Relaxed structures: Ag9Cu

In Ag9Cu, every Cu atom was replaced by Li, Pt or Au. Each began in the structure of Ag9Cu, and the atoms and the lattice relaxed within its symmetry.

Ag9Cu (P4/mmm), relaxed in r2SCAN:
{"group": "P4/mmm", "cell": {"a": 2.864, "c": 20.365}, "sites": [["Ag", "1d", 0.5, 0.5, 0.5], ["Ag", "2g", 0, 0, 0.1909], ["Ag", "2g", 0, 0, 0.3972], ["Ag", "2h", 0.5, 0.5, 0.0873], ["Ag", "2h", 0.5, 0.5, 0.2941], ["Cu", "1a", 0, 0, 0]]}

Ag9Cu (P4/mmm), relaxed in PBEsol:
{"group": "P4/mmm", "cell": {"a": 2.839, "c": 20.002}, "sites": [["Ag", "1d", 0.5, 0.5, 0.5], ["Ag", "2g", 0, 0, 0.1912], ["Ag", "2g", 0, 0, 0.3973], ["Ag", "2h", 0.5, 0.5, 0.0879], ["Ag", "2h", 0.5, 0.5, 0.2942], ["Cu", "1a", 0, 0, 0]]}

Ag9Cu (P4/mmm), relaxed in r2SCAN+SOC:
{"group": "P4/mmm", "cell": {"a": 2.864, "c": 20.346}, "sites": [["Ag", "1d", 0.5, 0.5, 0.5], ["Ag", "2g", 0, 0, 0.1909], ["Ag", "2g", 0, 0, 0.3972], ["Ag", "2h", 0.5, 0.5, 0.0873], ["Ag", "2h", 0.5, 0.5, 0.2941], ["Cu", "1a", 0, 0, 0]]}

Ag9Cu (P4/mmm), relaxed in HSE06:
{"group": "P4/mmm", "cell": {"a": 2.944, "c": 19.832}, "sites": [["Ag", "1d", 0.5, 0.5, 0.5], ["Ag", "2g", 0, 0, 0.1905], ["Ag", "2g", 0, 0, 0.3966], ["Ag", "2h", 0.5, 0.5, 0.0872], ["Ag", "2h", 0.5, 0.5, 0.2935], ["Cu", "1a", 0, 0, 0]]}

Ag9Li (P4/mmm), relaxed in PBEsol:
{"group": "P4/mmm", "cell": {"a": 2.843, "c": 20.301}, "sites": [["Ag", "1d", 0.5, 0.5, 0.5], ["Ag", "2g", 0, 0, 0.1959], ["Ag", "2g", 0, 0, 0.3985], ["Ag", "2h", 0.5, 0.5, 0.0942], ["Ag", "2h", 0.5, 0.5, 0.2971], ["Li", "1a", 0, 0, 0]]}

Ag9Li (P4/mmm), relaxed in HSE06 (doubtful: it relaxed to a cell whose proportions differ from the given one's by over 8%):
{"group": "P4/mmm", "cell": {"a": 2.976, "c": 19.671}, "sites": [["Ag", "1d", 0.5, 0.5, 0.5], ["Ag", "2g", 0, 0, 0.1934], ["Ag", "2g", 0, 0, 0.398], ["Ag", "2h", 0.5, 0.5, 0.0912], ["Ag", "2h", 0.5, 0.5, 0.2955], ["Li", "1a", 0, 0, 0]]}

Ag9Pt (P4/mmm), relaxed in PBEsol:
{"group": "P4/mmm", "cell": {"a": 2.84, "c": 20.376}, "sites": [["Ag", "1d", 0.5, 0.5, 0.5], ["Ag", "2g", 0, 0, 0.1969], ["Ag", "2g", 0, 0, 0.399], ["Ag", "2h", 0.5, 0.5, 0.0965], ["Ag", "2h", 0.5, 0.5, 0.2979], ["Pt", "1a", 0, 0, 0]]}

Ag9Pt (P4/mmm), relaxed in HSE06:
{"group": "P4/mmm", "cell": {"a": 2.904, "c": 20.609}, "sites": [["Ag", "1d", 0.5, 0.5, 0.5], ["Ag", "2g", 0, 0, 0.1957], ["Ag", "2g", 0, 0, 0.3983], ["Ag", "2h", 0.5, 0.5, 0.095], ["Ag", "2h", 0.5, 0.5, 0.2969], ["Pt", "1a", 0, 0, 0]]}

Ag9Au (P4/mmm), relaxed in PBEsol:
{"group": "P4/mmm", "cell": {"a": 2.848, "c": 20.548}, "sites": [["Ag", "1d", 0.5, 0.5, 0.5], ["Ag", "2g", 0, 0, 0.2004], ["Ag", "2g", 0, 0, 0.4002], ["Ag", "2h", 0.5, 0.5, 0.1007], ["Ag", "2h", 0.5, 0.5, 0.3003], ["Au", "1a", 0, 0, 0]]}

Ag9Au (P4/mmm), relaxed in r2SCAN+SOC:
{"group": "P4/mmm", "cell": {"a": 2.875, "c": 20.878}, "sites": [["Ag", "1d", 0.5, 0.5, 0.5], ["Ag", "2g", 0, 0, 0.2002], ["Ag", "2g", 0, 0, 0.4002], ["Ag", "2h", 0.5, 0.5, 0.1004], ["Ag", "2h", 0.5, 0.5, 0.3002], ["Au", "1a", 0, 0, 0]]}

Ag9Au (P4/mmm), relaxed in HSE06:
{"group": "P4/mmm", "cell": {"a": 2.972, "c": 20.069}, "sites": [["Ag", "1d", 0.5, 0.5, 0.5], ["Ag", "2g", 0, 0, 0.1997], ["Ag", "2g", 0, 0, 0.3997], ["Ag", "2h", 0.5, 0.5, 0.0994], ["Ag", "2h", 0.5, 0.5, 0.2998], ["Au", "1a", 0, 0, 0]]}

Ag9Li (P4/mmm), held on the lattice of Ag9Cu, relaxed in r2SCAN:
{"group": "P4/mmm", "cell": {"a": 2.864, "c": 20.364}, "sites": [["Ag", "1d", 0.5, 0.5, 0.5], ["Ag", "2g", 0, 0, 0.1945], ["Ag", "2g", 0, 0, 0.3981], ["Ag", "2h", 0.5, 0.5, 0.0922], ["Ag", "2h", 0.5, 0.5, 0.2961], ["Li", "1a", 0, 0, 0]]}

Ag9Li (P4/mmm), held on the lattice of Ag9Cu, relaxed in PBEsol:
{"group": "P4/mmm", "cell": {"a": 2.839, "c": 20.002}, "sites": [["Ag", "1d", 0.5, 0.5, 0.5], ["Ag", "2g", 0, 0, 0.1943], ["Ag", "2g", 0, 0, 0.3981], ["Ag", "2h", 0.5, 0.5, 0.0921], ["Ag", "2h", 0.5, 0.5, 0.2961], ["Li", "1a", 0, 0, 0]]}

Ag9Li (P4/mmm), held on the lattice of Ag9Cu, relaxed in HSE06:
{"group": "P4/mmm", "cell": {"a": 2.944, "c": 19.836}, "sites": [["Ag", "1d", 0.5, 0.5, 0.5], ["Ag", "2g", 0, 0, 0.1929], ["Ag", "2g", 0, 0, 0.3979], ["Ag", "2h", 0.5, 0.5, 0.0907], ["Ag", "2h", 0.5, 0.5, 0.2953], ["Li", "1a", 0, 0, 0]]}
